Relaxed structures: Zn5S2SeTe2

Biaxial strain was applied to Zn5S2SeTe2 in the (001) plane. Positive strain is tensile. Indices refer to the conventional cell of the ordered crystal (Cm). The atoms and the rest of the lattice relaxed, so that the only stress is the imposed one.

Zn5S2SeTe2 (Cm), -2% biaxial strain in the (001) plane, relaxed in HSE06:
{"group": "Cm", "cell": {"a": 13.275, "b": 4.002, "c": 10.009, "beta": 118.21}, "sites": [["S", "2a", 0.2997, 0.5, 0.4603], ["S", "2a", 0.3975, 0, 0.8443], ["Se", "2a", 0.001, 0, 0.2429], ["Te", "2a", 0.0974, 0.5, 0.6433], ["Te", "2a", 0.2043, 0, 0.0637], ["Zn", "2a", 0.088, 0.5, 0.8979], ["Zn", "2a", 0.2081, 0, 0.3295], ["Zn", "2a", 0.3133, 0.5, 0.7053], ["Zn", "2a", 0.4094, 0, 0.0873], ["Zn", "2a", 0.4813, 0.5, 0.4755]]}

Zn5S2SeTe2 (Cm), -2% biaxial strain in the (001) plane, relaxed in PBEsol:
{"group": "Cm", "cell": {"a": 13.106, "b": 3.954, "c": 9.885, "beta": 118.23}, "sites": [["S", "2a", 0.2996, 0.5, 0.4609], ["S", "2a", 0.3971, 0, 0.8438], ["Se", "2a", 0.0011, 0, 0.2424], ["Te", "2a", 0.0974, 0.5, 0.643], ["Te", "2a", 0.2045, 0, 0.0645], ["Zn", "2a", 0.0878, 0.5, 0.8979], ["Zn", "2a", 0.2088, 0, 0.3307], ["Zn", "2a", 0.3137, 0.5, 0.7057], ["Zn", "2a", 0.4094, 0, 0.0865], ["Zn", "2a", 0.4807, 0.5, 0.4746]]}

Zn5S2SeTe2 (Cm), -2% biaxial strain in the (001) plane, relaxed in r2SCAN:
{"group": "Cm", "cell": {"a": 13.198, "b": 3.983, "c": 9.949, "beta": 118.26}, "sites": [["S", "2a", 0.1026, 0.5, 0.1558], ["S", "2a", 0.2003, 0, 0.5394], ["Se", "2a", 0.4989, 0.5, 0.7573], ["Te", "2a", 0.2957, 0.5, 0.9361], ["Te", "2a", 0.4028, 0, 0.357], ["Zn", "2a", 0.019, 0, 0.5249], ["Zn", "2a", 0.0906, 0.5, 0.913], ["Zn", "2a", 0.1866, 0, 0.2945], ["Zn", "2a", 0.2915, 0.5, 0.6699], ["Zn", "2a", 0.4121, 0, 0.1021]]}

Zn5S2SeTe2 (Cm), -2% biaxial strain in the (001) plane, relaxed in r2SCAN+rVV10:
{"group": "Cm", "cell": {"a": 13.139, "b": 3.965, "c": 9.906, "beta": 118.26}, "sites": [["S", "2a", 0.2996, 0.5, 0.4608], ["S", "2a", 0.3972, 0, 0.844], ["Se", "2a", 0.0011, 0, 0.2424], ["Te", "2a", 0.0972, 0.5, 0.6429], ["Te", "2a", 0.2045, 0, 0.0644], ["Zn", "2a", 0.088, 0.5, 0.8978], ["Zn", "2a", 0.2086, 0, 0.3307], ["Zn", "2a", 0.3136, 0.5, 0.7058], ["Zn", "2a", 0.4095, 0, 0.0867], ["Zn", "2a", 0.4807, 0.5, 0.4744]]}

Zn5S2SeTe2 (Cm), -1% biaxial strain in the (001) plane, relaxed in HSE06:
{"group": "Cm", "cell": {"a": 13.41, "b": 4.043, "c": 9.991, "beta": 118.99}, "sites": [["S", "2a", 0.2999, 0.5, 0.4599], ["S", "2a", 0.3977, 0, 0.844], ["Se", "2a", 0.0012, 0, 0.2427], ["Te", "2a", 0.0976, 0.5, 0.6431], ["Te", "2a", 0.2047, 0, 0.0634], ["Zn", "2a", 0.0877, 0.5, 0.8983], ["Zn", "2a", 0.2079, 0, 0.3295], ["Zn", "2a", 0.313, 0.5, 0.7053], ["Zn", "2a", 0.4092, 0, 0.0877], ["Zn", "2a", 0.481, 0.5, 0.476]]}

Zn5S2SeTe2 (Cm), -1% biaxial strain in the (001) plane, relaxed in PBEsol:
{"group": "Cm", "cell": {"a": 13.239, "b": 3.994, "c": 9.864, "beta": 119.02}, "sites": [["S", "2a", 0.1026, 0.5, 0.1566], ["S", "2a", 0.2001, 0, 0.5396], ["Se", "2a", 0.4988, 0.5, 0.7577], ["Te", "2a", 0.2951, 0.5, 0.9359], ["Te", "2a", 0.4025, 0, 0.3571], ["Zn", "2a", 0.0196, 0, 0.5248], ["Zn", "2a", 0.0907, 0.5, 0.9131], ["Zn", "2a", 0.1867, 0, 0.2942], ["Zn", "2a", 0.2914, 0.5, 0.6693], ["Zn", "2a", 0.4125, 0, 0.1017]]}

Zn5S2SeTe2 (Cm), -1% biaxial strain in the (001) plane, relaxed in r2SCAN:
{"group": "Cm", "cell": {"a": 13.333, "b": 4.024, "c": 9.931, "beta": 119.06}, "sites": [["S", "2a", 0.3, 0.5, 0.4602], ["S", "2a", 0.3977, 0, 0.8438], ["Se", "2a", 0.0013, 0, 0.2425], ["Te", "2a", 0.0974, 0.5, 0.6428], ["Te", "2a", 0.2047, 0, 0.0636], ["Zn", "2a", 0.0876, 0.5, 0.8983], ["Zn", "2a", 0.2083, 0, 0.3301], ["Zn", "2a", 0.3131, 0.5, 0.7056], ["Zn", "2a", 0.4092, 0, 0.0874], ["Zn", "2a", 0.4807, 0.5, 0.4756]]}

Zn5S2SeTe2 (Cm), -1% biaxial strain in the (001) plane, relaxed in r2SCAN+rVV10:
{"group": "Cm", "cell": {"a": 13.272, "b": 4.006, "c": 9.886, "beta": 119.07}, "sites": [["S", "2a", 0.2999, 0.5, 0.4604], ["S", "2a", 0.3975, 0, 0.8436], ["Se", "2a", 0.0013, 0, 0.2422], ["Te", "2a", 0.0974, 0.5, 0.6427], ["Te", "2a", 0.2049, 0, 0.0641], ["Zn", "2a", 0.0876, 0.5, 0.8983], ["Zn", "2a", 0.2085, 0, 0.3308], ["Zn", "2a", 0.3133, 0.5, 0.7059], ["Zn", "2a", 0.4093, 0, 0.0871], ["Zn", "2a", 0.4804, 0.5, 0.4749]]}

Zn5S2SeTe2 (Cm), +1% biaxial strain in the (001) plane, relaxed in HSE06:
{"group": "Cm", "cell": {"a": 13.681, "b": 4.124, "c": 9.964, "beta": 120.6}, "sites": [["S", "2a", 0.1018, 0.5, 0.1567], ["S", "2a", 0.1997, 0, 0.5408], ["Se", "2a", 0.4985, 0.5, 0.7575], ["Te", "2a", 0.2946, 0.5, 0.9372], ["Te", "2a", 0.4022, 0, 0.3572], ["Zn", "2a", 0.0193, 0, 0.5229], ["Zn", "2a", 0.0909, 0.5, 0.9116], ["Zn", "2a", 0.1876, 0, 0.2949], ["Zn", "2a", 0.2925, 0.5, 0.6706], ["Zn", "2a", 0.4129, 0, 0.1008]]}

Zn5S2SeTe2 (Cm), +1% biaxial strain in the (001) plane, relaxed in PBEsol:
{"group": "Cm", "cell": {"a": 13.507, "b": 4.075, "c": 9.834, "beta": 120.68}, "sites": [["S", "2a", 0.1021, 0.5, 0.1573], ["S", "2a", 0.1997, 0, 0.5406], ["Se", "2a", 0.4985, 0.5, 0.7577], ["Te", "2a", 0.2943, 0.5, 0.9366], ["Te", "2a", 0.4022, 0, 0.3574], ["Zn", "2a", 0.02, 0, 0.5236], ["Zn", "2a", 0.0909, 0.5, 0.9122], ["Zn", "2a", 0.1873, 0, 0.2943], ["Zn", "2a", 0.2919, 0.5, 0.6694], ["Zn", "2a", 0.4131, 0, 0.1008]]}

Zn5S2SeTe2 (Cm), +1% biaxial strain in the (001) plane, relaxed in r2SCAN:
{"group": "Cm", "cell": {"a": 13.602, "b": 4.105, "c": 9.905, "beta": 120.69}, "sites": [["S", "2a", 0.3004, 0.5, 0.4595], ["S", "2a", 0.3981, 0, 0.8431], ["Se", "2a", 0.0016, 0, 0.2423], ["Te", "2a", 0.0976, 0.5, 0.6425], ["Te", "2a", 0.2054, 0, 0.0631], ["Zn", "2a", 0.087, 0.5, 0.8992], ["Zn", "2a", 0.2079, 0, 0.3301], ["Zn", "2a", 0.3125, 0.5, 0.7055], ["Zn", "2a", 0.4091, 0, 0.0881], ["Zn", "2a", 0.4803, 0.5, 0.4766]]}

Zn5S2SeTe2 (Cm), +1% biaxial strain in the (001) plane, relaxed in r2SCAN+rVV10:
{"group": "Cm", "cell": {"a": 13.541, "b": 4.087, "c": 9.858, "beta": 120.76}, "sites": [["S", "2a", 0.3004, 0.5, 0.4597], ["S", "2a", 0.398, 0, 0.8428], ["Se", "2a", 0.0016, 0, 0.2419], ["Te", "2a", 0.0976, 0.5, 0.6423], ["Te", "2a", 0.2057, 0, 0.0636], ["Zn", "2a", 0.0871, 0.5, 0.8992], ["Zn", "2a", 0.2081, 0, 0.3309], ["Zn", "2a", 0.3126, 0.5, 0.7059], ["Zn", "2a", 0.4091, 0, 0.0878], ["Zn", "2a", 0.4799, 0.5, 0.4758]]}

Zn5S2SeTe2 (Cm), +2% biaxial strain in the (001) plane, relaxed in HSE06:
{"group": "Cm", "cell": {"a": 13.817, "b": 4.165, "c": 9.955, "beta": 121.41}, "sites": [["S", "2a", 0.3005, 0.5, 0.4589], ["S", "2a", 0.3984, 0, 0.843], ["Se", "2a", 0.0016, 0, 0.2424], ["Te", "2a", 0.0978, 0.5, 0.6427], ["Te", "2a", 0.2057, 0, 0.0626], ["Zn", "2a", 0.0869, 0.5, 0.8997], ["Zn", "2a", 0.2073, 0, 0.3293], ["Zn", "2a", 0.3121, 0.5, 0.705], ["Zn", "2a", 0.4091, 0, 0.0887], ["Zn", "2a", 0.4806, 0.5, 0.4777]]}

Zn5S2SeTe2 (Cm), +2% biaxial strain in the (001) plane, relaxed in PBEsol:
{"group": "Cm", "cell": {"a": 13.641, "b": 4.115, "c": 9.825, "beta": 121.53}, "sites": [["S", "2a", 0.3005, 0.5, 0.459], ["S", "2a", 0.3981, 0, 0.8424], ["Se", "2a", 0.0016, 0, 0.2422], ["Te", "2a", 0.0979, 0.5, 0.6426], ["Te", "2a", 0.206, 0, 0.0631], ["Zn", "2a", 0.0866, 0.5, 0.8996], ["Zn", "2a", 0.2079, 0, 0.3305], ["Zn", "2a", 0.3124, 0.5, 0.7055], ["Zn", "2a", 0.409, 0, 0.0881], ["Zn", "2a", 0.4799, 0.5, 0.477]]}

Zn5S2SeTe2 (Cm), +2% biaxial strain in the (001) plane, relaxed in r2SCAN:
{"group": "Cm", "cell": {"a": 13.737, "b": 4.146, "c": 9.897, "beta": 121.53}, "sites": [["S", "2a", 0.3006, 0.5, 0.4592], ["S", "2a", 0.3983, 0, 0.8428], ["Se", "2a", 0.0017, 0, 0.2421], ["Te", "2a", 0.0976, 0.5, 0.6424], ["Te", "2a", 0.2058, 0, 0.0629], ["Zn", "2a", 0.0868, 0.5, 0.8996], ["Zn", "2a", 0.2077, 0, 0.3301], ["Zn", "2a", 0.3122, 0.5, 0.7053], ["Zn", "2a", 0.4091, 0, 0.0884], ["Zn", "2a", 0.4802, 0.5, 0.4771]]}

Zn5S2SeTe2 (Cm), +2% biaxial strain in the (001) plane, relaxed in r2SCAN+rVV10:
{"group": "Cm", "cell": {"a": 13.675, "b": 4.127, "c": 9.849, "beta": 121.63}, "sites": [["S", "2a", 0.3006, 0.5, 0.4594], ["S", "2a", 0.3981, 0, 0.8424], ["Se", "2a", 0.0017, 0, 0.2418], ["Te", "2a", 0.0977, 0.5, 0.6422], ["Te", "2a", 0.2061, 0, 0.0635], ["Zn", "2a", 0.0868, 0.5, 0.8996], ["Zn", "2a", 0.2079, 0, 0.3309], ["Zn", "2a", 0.3123, 0.5, 0.7058], ["Zn", "2a", 0.409, 0, 0.0881], ["Zn", "2a", 0.4797, 0.5, 0.4762]]}

Zn5S2SeTe2 (Cm), +2% biaxial strain in the (001) plane, other dimensions held, relaxed in HSE06:
{"group": "Cm", "cell": {"a": 13.817, "b": 4.165, "c": 10.025, "beta": 120.28}, "sites": [["S", "2a", 0.3005, 0.5, 0.4589], ["S", "2a", 0.3986, 0, 0.8437], ["Se", "2a", 0.0016, 0, 0.2428], ["Te", "2a", 0.0977, 0.5, 0.6427], ["Te", "2a", 0.2049, 0, 0.0617], ["Zn", "2a", 0.087, 0.5, 0.8995], ["Zn", "2a", 0.2071, 0, 0.3284], ["Zn", "2a", 0.3122, 0.5, 0.7047], ["Zn", "2a", 0.4092, 0, 0.0891], ["Zn", "2a", 0.4813, 0.5, 0.4785]]}

Zn5S2SeTe2 (Cm), +2% biaxial strain in the (001) plane, other dimensions held, relaxed in PBEsol:
{"group": "Cm", "cell": {"a": 13.64, "b": 4.115, "c": 9.896, "beta": 120.33}, "sites": [["S", "2a", 0.3004, 0.5, 0.459], ["S", "2a", 0.3983, 0, 0.8431], ["Se", "2a", 0.0016, 0, 0.2426], ["Te", "2a", 0.0978, 0.5, 0.6425], ["Te", "2a", 0.2051, 0, 0.0622], ["Zn", "2a", 0.0868, 0.5, 0.8994], ["Zn", "2a", 0.2077, 0, 0.3295], ["Zn", "2a", 0.3126, 0.5, 0.7053], ["Zn", "2a", 0.4091, 0, 0.0885], ["Zn", "2a", 0.4806, 0.5, 0.4778]]}

Zn5S2SeTe2 (Cm), +2% biaxial strain in the (001) plane, other dimensions held, relaxed in r2SCAN:
{"group": "Cm", "cell": {"a": 13.737, "b": 4.146, "c": 9.966, "beta": 120.36}, "sites": [["S", "2a", 0.3005, 0.5, 0.4592], ["S", "2a", 0.3985, 0, 0.8435], ["Se", "2a", 0.0016, 0, 0.2425], ["Te", "2a", 0.0976, 0.5, 0.6424], ["Te", "2a", 0.205, 0, 0.062], ["Zn", "2a", 0.0869, 0.5, 0.8995], ["Zn", "2a", 0.2075, 0, 0.3291], ["Zn", "2a", 0.3124, 0.5, 0.705], ["Zn", "2a", 0.4092, 0, 0.0888], ["Zn", "2a", 0.4809, 0.5, 0.478]]}

Zn5S2SeTe2 (Cm), +2% biaxial strain in the (001) plane, other dimensions held, relaxed in r2SCAN+rVV10:
{"group": "Cm", "cell": {"a": 13.675, "b": 4.127, "c": 9.92, "beta": 120.4}, "sites": [["S", "2a", 0.3004, 0.5, 0.4593], ["S", "2a", 0.3983, 0, 0.8432], ["Se", "2a", 0.0016, 0, 0.2422], ["Te", "2a", 0.0976, 0.5, 0.6422], ["Te", "2a", 0.2052, 0, 0.0625], ["Zn", "2a", 0.0869, 0.5, 0.8994], ["Zn", "2a", 0.2077, 0, 0.3299], ["Zn", "2a", 0.3125, 0.5, 0.7055], ["Zn", "2a", 0.4092, 0, 0.0886], ["Zn", "2a", 0.4805, 0.5, 0.4773]]}
